Relaxed structures: V4Mo3

Films of V4Mo3 with (0001) faces were cut to different thicknesses. Each has the bulk's composition, and bare surfaces. Indices refer to the conventional cell of the ordered crystal (R-3m). On the cubic axes of the simpler crystal in which V and Mo aren't told apart, (0001) is of the type {111}. The in-plane lattice was held at the bulk's, and all atoms relaxed.

V4Mo3 (R-3m), relaxed in r2SCAN+SOC:
{"group": "R-3m", "cell": {"a": 4.29, "c": 18.671}, "sites": [["Mo", "3a", 0, 0, 0], ["Mo", "6c", 0, 0, 0.43], ["V", "6c", 0, 0, 0.141], ["V", "6c", 0, 0, 0.2857]]}

The (0001) surface of V4Mo3 (R-3m), 6.2 Å film, relaxed in r2SCAN:
7
Lattice="4.2892 0 0 -2.1446 3.7146 0 0 0 18.2472" pbc="T T F"
V 2.145 1.238 6.681
Mo 0 2.476 7.393
V 0 0 8.239
Mo 2.145 1.238 9.124
V 0 2.476 10.008
Mo 0 0 10.855
V 2.145 1.238 11.566

The (0001) surface of V4Mo3 (R-3m), 6.2 Å film, relaxed in PBEsol:
7
Lattice="4.2616 0 0 -2.1308 3.6906 0 0 0 18.2472" pbc="T T F"
V 2.131 1.23 6.697
Mo 0 2.46 7.404
V 0 0 8.245
Mo 2.131 1.23 9.124
V 0 2.46 10.002
Mo 0 0 10.843
V 2.131 1.23 11.55

The (0001) surface of V4Mo3 (R-3m), 6.2 Å film, relaxed in r2SCAN+SOC:
7
Lattice="4.2898 0 0 -2.1449 3.7151 0 0 0 18.2472" pbc="T T F"
V 2.145 1.238 6.681
Mo 0 2.477 7.393
V 0 0 8.238
Mo 2.145 1.238 9.124
V 0 2.477 10.009
Mo 0 0 10.854
V 2.145 1.238 11.566

The (0001) surface of V4Mo3 (R-3m), 12.4 Å film, relaxed in r2SCAN:
14
Lattice="4.2892 0 0 -2.1446 3.7146 0 0 0 24.4343" pbc="T T F"
V 2.145 1.238 6.716
Mo 0 2.476 7.397
V 0 0 8.186
Mo 2.145 1.238 9.114
V 0 2.476 9.99
Mo 0 0 10.908
V 2.145 1.238 11.761
V 0 2.476 12.673
Mo 0 0 13.527
V 2.145 1.238 14.445
Mo 0 2.476 15.321
V 0 0 16.248
Mo 2.145 1.238 17.037
V 0 2.476 17.719

The (0001) surface of V4Mo3 (R-3m), 12.4 Å film, relaxed in PBEsol:
14
Lattice="4.2616 0 0 -2.1308 3.6906 0 0 0 24.4343" pbc="T T F"
V 2.131 1.23 6.757
Mo 0 2.46 7.434
V 0 0 8.22
Mo 2.131 1.23 9.148
V 0 2.46 10.012
Mo 0 0 10.917
V 2.131 1.23 11.762
V 0 2.46 12.672
Mo 0 0 13.517
V 2.131 1.23 14.422
Mo 0 2.46 15.286
V 0 0 16.215
Mo 2.131 1.23 17
V 0 2.46 17.677

The (0001) surface of V4Mo3 (R-3m), 12.4 Å film, relaxed in r2SCAN+SOC:
14
Lattice="4.2898 0 0 -2.1449 3.7151 0 0 0 24.4343" pbc="T T F"
V 2.145 1.238 6.714
Mo 0 2.477 7.397
V 0 0 8.186
Mo 2.145 1.238 9.114
V 0 2.477 9.99
Mo 0 0 10.908
V 2.145 1.238 11.762
V 0 2.477 12.672
Mo 0 0 13.526
V 2.145 1.238 14.445
Mo 0 2.477 15.321
V 0 0 16.248
Mo 2.145 1.238 17.037
V 0 2.477 17.72

The (0001) surface of V4Mo3 (R-3m), 18.6 Å film, relaxed in r2SCAN:
21
Lattice="4.2892 0 0 -2.1446 3.7146 0 0 0 30.6213" pbc="T T F"
V 2.145 1.238 6.688
Mo 0 2.476 7.373
V 0 0 8.172
Mo 2.145 1.238 9.09
V 0 2.476 9.965
Mo 0 0 10.883
V 2.145 1.238 11.737
V 0 2.476 12.671
Mo 0 0 13.505
V 2.145 1.238 14.412
Mo 0 2.476 15.311
V 0 0 16.209
Mo 2.145 1.238 17.116
V 0 2.476 17.95
V 0 0 18.885
Mo 2.145 1.238 19.739
V 0 2.476 20.657
Mo 0 0 21.532
V 2.145 1.238 22.449
Mo 0 2.476 23.248
V 0 0 23.933

The (0001) surface of V4Mo3 (R-3m), 18.6 Å film, relaxed in PBEsol:
21
Lattice="4.2616 0 0 -2.1308 3.6906 0 0 0 30.6213" pbc="T T F"
V 2.131 1.23 6.751
Mo 0 2.46 7.434
V 0 0 8.227
Mo 2.131 1.23 9.148
V 0 2.46 10.01
Mo 0 0 10.917
V 2.131 1.23 11.768
V 0 2.46 12.691
Mo 0 0 13.524
V 2.131 1.23 14.419
Mo 0 2.46 15.311
V 0 0 16.203
Mo 2.131 1.23 17.098
V 0 2.46 17.931
V 0 0 18.854
Mo 2.131 1.23 19.704
V 0 2.46 20.611
Mo 0 0 21.473
V 2.131 1.23 22.394
Mo 0 2.46 23.187
V 0 0 23.871

The (0001) surface of V4Mo3 (R-3m), 18.6 Å film, relaxed in r2SCAN+SOC:
21
Lattice="4.2898 0 0 -2.1449 3.7151 0 0 0 30.6213" pbc="T T F"
V 2.145 1.238 6.687
Mo 0 2.477 7.375
V 0 0 8.174
Mo 2.145 1.238 9.091
V 0 2.477 9.967
Mo 0 0 10.884
V 2.145 1.238 11.738
V 0 2.477 12.671
Mo 0 0 13.506
V 2.145 1.238 14.413
Mo 0 2.477 15.311
V 0 0 16.209
Mo 2.145 1.238 17.116
V 0 2.477 17.95
V 0 0 18.883
Mo 2.145 1.238 19.737
V 0 2.477 20.655
Mo 0 0 21.53
V 2.145 1.238 22.448
Mo 0 2.477 23.247
V 0 0 23.934
